Computed properties of Hf3Mo3C2N4 (P-3m1)

The starting structure is that of MoN (P6_3/mmc), with 1/3 of the N replaced by C and 1/2 of the Mo replaced by Hf in one ordered arrangement.

How was it computed?
The geometry is from r2SCAN (our DFT code, 500 eV cutoff) under symmetry constraints. Values from PBEsol (our DFT code) and the machine-learned potential SevenNet-0 follow a separate relaxation.

Computing times, on virtual CPUs of a shared Intel Xeon (Granite Rapids) server
Method | k-points | One run
r2SCAN (our DFT code) | 12×12×2 | 1.8 min on 1 CPU
r2SCAN (VASP) | 12×12×2 | not given
PBEsol (our DFT code) | 12×12×2 | 66 s on 1 CPU
r2SCAN+rVV10+SOC (our DFT code) | 12×12×2 | 8.5 min on 2 CPUs
SevenNet-0 | n/a | under 1 s on 1 CPU
One run is the wall time to compute the 12-atom cell from scratch, at fixed geometry with those k-points, plus any analysis of its bands, orbitals and charges, which differs between methods.

A machine-learned potential finds that this structure, once disturbed, distorts and gains at least 26 meV per atom. The density of states is a broadened average over interpolated bands, and can be 20% or more from the value at the Fermi level itself. The formation energy's elemental references include diamond-cubic C.

What does the calculation predict?
Property | r2SCAN | PBEsol | SevenNet-0
Formation energy (eV/atom) | −0.546 | −0.546 | −0.595
Volume per atom (Å³) | 11.40 | 11.16 | 11.40
Bulk modulus (GPa) | n/a | n/a | 248
Density of states within 0.4 eV of E_F (states/eV per atom) | 0.42 | 0.45 | n/a
Highest phonon at Γ (cm⁻¹) | n/a | 639 | 588

It has no band gap in r2SCAN. In VASP, r2SCAN gives a formation energy of −0.601 eV/atom.

What is known of its stability?
At 0 K, PBEsol finds a vibration that is very soft or unstable.

Where are the atoms?
data_Hf3Mo3C2N4
_symmetry_space_group_name_H-M 'P-3m1'
_symmetry_Int_Tables_number 164
_cell_length_a 3.073
_cell_length_b 3.073
_cell_length_c 16.73
_cell_angle_alpha 90
_cell_angle_beta 90
_cell_angle_gamma 120
loop_
_atom_site_label
_atom_site_fract_x
_atom_site_fract_y
_atom_site_fract_z
C1 0.6667 0.3333 0.4117
N1 0.3333 0.6667 0.2434
N2 0.6667 0.3333 0.0805
Mo1 0 0 0.1616
Mo2 0 0 0
Hf1 0 0 0.3298
Hf2 0 0 0.5